Zr3N2S (P63/mmc)

Zr3N2S was derived from Zr3C2S (P63/mmc) by replacing C by N.

How was it computed?
Our DFT code relaxed the cell in r2SCAN, with our DFT code's soft PAW datasets, plane waves to 500 eV, Gaussian smearing of 0.1 eV. A copy was also relaxed with PBEsol (our DFT code).

Computing times, on virtual CPUs of a shared AMD EPYC server
Method | k-points | One run
r2SCAN (our DFT code) | 11×11×2 | 46 s on 1 CPU
PBEsol (our DFT code) | 11×11×2 | 21 s on 1 CPU
OFR2 (VASP) | 11×11×2 | not given
revTPSS (VASP) | 11×11×2 | not given
HSE06 (our DFT code) | 10×10×2 | 39 s on 6 CPUs
One run is the wall time to compute the 12-atom cell from scratch, at fixed geometry with those k-points, plus any analysis of its bands, orbitals and charges, which differs between methods.

The formation energy's elemental references include the S8 molecule. The resistivity is only the part that phonons cause in a perfect, ordered crystal, by the Boltzmann equation with harmonic phonons and no thermal expansion. In tests, half of 74 compounds measured 1.1 to 2 times r2SCAN's value, or 1.2 to 2.1 times PBEsol's, in part from their defects. A quarter measured more, carbides often several times as much, and a few about a third less than was computed. The mean over directions is the inverse of the mean conductivity, and is near a polycrystal's value.

Where are the atoms?
The crystal is hexagonal (P63/mmc). Its primitive cell in extended XYZ format, in Å:
12
Lattice="3.291 0 0 -1.6455 2.8501 0 0 0 17.6875" pbc="T T T"
N 0 1.9 10.115
N 1.645 0.95 7.572
N 1.645 0.95 1.271
N 0 1.9 16.416
S 0 0 4.422
S 0 0 13.266
Zr 0 0 0
Zr 0 0 8.844
Zr 0 1.9 2.603
Zr 1.645 0.95 15.084
Zr 1.645 0.95 11.447
Zr 0 1.9 6.241

What does the calculation predict?
Property | Method and value
Formation energy (eV/atom) | r2SCAN gives −1.859, PBEsol gives −1.852
Volume per atom (Å³) | r2SCAN gives 13.82, PBEsol gives 13.46
Resistivity from phonons at 300 K (mean over directions), in μΩ cm | r2SCAN gives 48.6, PBEsol gives 33.9
Bulk modulus (GPa) | PBEsol gives 219

It has no band gap in r2SCAN, and the states at the Fermi level are mainly Zr d. It has none in HSE06 either.

What is known of its stability?
At 0 K, r2SCAN finds no imaginary vibration in a supercell of 384 atoms.